Orthorhombic LuCrSn4 from first principles

The starting structure is that of LuNiSn4 (Cmmm), with Ni replaced by Cr.

Method
VASP relaxed the atoms and the lattice in PBE, with PBE PAW potentials (Cr_pv, Sn_d, Lu_3), a 520 eV cutoff, Gaussian smearing of 0.1 eV and 6×6×6 k-points along the computed cell's own vectors. The spins are collinear and spin–orbit coupling is left out, so no moment has an orbital part. An atom's moment is the part within a sphere round it, so the atoms' moments needn't add up to the cell's. In a test, such moments on V to Ni lay typically 0.2 to 0.4 μB from measured ordered moments. In a test, a search of spin orders like the one below ended with antiparallel spins for three in four known antiferromagnets, and with parallel ones for seven in eight ferromagnets.

Computing times, on virtual CPUs of a shared server
Method | k-points | Work | Runs | Total CPU time
PBE (VASP) | 6×6×6 | 1 cell of 12 atoms, relaxed | 9 | 17 h
A total includes any relaxation, mostly from another method's geometry, and further runs for band edges, spin states, other properties or references, whose cells and meshes can differ.

A machine-learned potential finds that the relaxed structure, once disturbed, distorts and gains about 20 meV per atom or more. The PBE formation energy is against the pure elements, each relaxed by the same method, and has no fitted corrections. In a test on known compounds, such values lay typically 0.05 eV per atom from measured enthalpies, and over 0.18 in one case of ten. It doesn't show whether the crystal is stable against other compounds.

Structure
The crystal is orthorhombic, Cmmm (No. 65), with a = 4.449 Å, b = 29.395 Å, c = 4.493 Å. These and the sites are of the conventional cell, and the computed one has 12 atoms.

Element | Site | Position | Spin moment in PBE (μB)
Cr | 4j | 0, 0.0550, 1/2 | 3.06
Sn | 2c | 0, 1/2, 1/2 | −0.08
Sn | 2a | 0, 0, 0 | −0.06
Sn | 4j | 0, 0.2148, 1/2 | 0.00
Sn | 4j | 0, 0.3840, 1/2 | −0.03
Sn | 4i | 0, 0.1148, 0 | −0.03
Lu | 4i | 0, 0.3026, 0 | 0.02

Results
Property | Method and value
Net spin moment of the 12-atom cell | PBE gives 6.36 μB
Formation energy | PBE gives −0.115 eV/atom
Volume | PBE gives 24.48 Å³ per atom

In PBE the state given has parallel spins, and no gap or one of under 0.1 eV. Its spins started with sizes of 3 μB on Cr. The crystal was first relaxed from a start with parallel spins, and two other patterns of signs were then tried at that geometry. The first state is the one given. The nearest other had antiparallel spins that cancel, and lay 5 meV per atom of Cr above it. So small a difference leaves the true order open. The relaxation kept the symmetry of the atoms and their starting spins. Any distortions of under 0.02 Å were then averaged out.